ZrMo2Se6 (P-31c)

ZrMo2Se6 was built from ZrSn2S6 (P-31m; itself made from SnS2 by substitution) by rearranging the Zr and Sn atoms into a pattern of space group P-31c, then replacing S by Se, then replacing Sn by Mo.

rev-vdW-DF2: plane-wave DFT (VASP), gave the structure
HSE06: hybrid DFT (VASP), at the rev-vdW-DF2 geometry

Computing times, on virtual CPUs of a shared AMD EPYC server
Method | k-points | One run
rev-vdW-DF2 (VASP) | 6×6×3 | 2.3 min on 12 CPUs
r2SCAN+rVV10 (VASP) | 6×6×3 | 8 min on 4 CPUs
HSE06 (VASP) | 6×6×4 | 62 min on 16 CPUs
One run is the wall time to compute the 18-atom cell from scratch, at fixed geometry with those k-points, plus any analysis of its bands, orbitals and charges, which differs between methods. HSE06 (VASP) takes its exact exchange from every second k-point along each axis.

A machine-learned potential finds that this structure, once disturbed, distorts and gains at least 46 meV per atom. HSE06 tends to make a metal's bands too wide and its moments too large, so a GGA is often nearer to measurement. The density of states is a broadened average over interpolated bands, and can be 20% or more from the value at the Fermi level itself.

The crystal is trigonal (P-31c). Its primitive cell in extended XYZ format, in Å:
18
Lattice="5.9551 0 0 -2.9776 5.1573 0 0 0 12.5471" pbc="T T T"
Se 1.955 3.385 1.681
Se 1.955 3.48 7.954
Se -1.961 3.48 4.593
Se 3.994 3.385 10.866
Se -0.941 5.152 1.681
Se -1.023 5.104 7.954
Se 1.017 5.104 4.593
Se 0.935 5.152 10.866
Se 4.932 1.761 1.681
Se -0.941 1.714 7.954
Se 0.935 1.714 4.593
Se 1.017 1.761 10.866
Zr 2.974 5.152 0
Zr 2.974 1.714 6.274
Mo 2.974 5.152 6.274
Mo 2.974 1.714 0
Mo -0.003 3.433 0
Mo -0.003 3.433 6.274

Property | rev-vdW-DF2 | HSE06
Formation energy (eV/atom) | −0.706 | n/a
Volume per atom (Å³) | 21.41 | n/a
Density of states within 0.4 eV of E_F (states/eV per atom) | 0.54 | 0.35

It has no band gap in rev-vdW-DF2, and the states at the Fermi level are mainly Mo d and Se p. It has none in HSE06 either.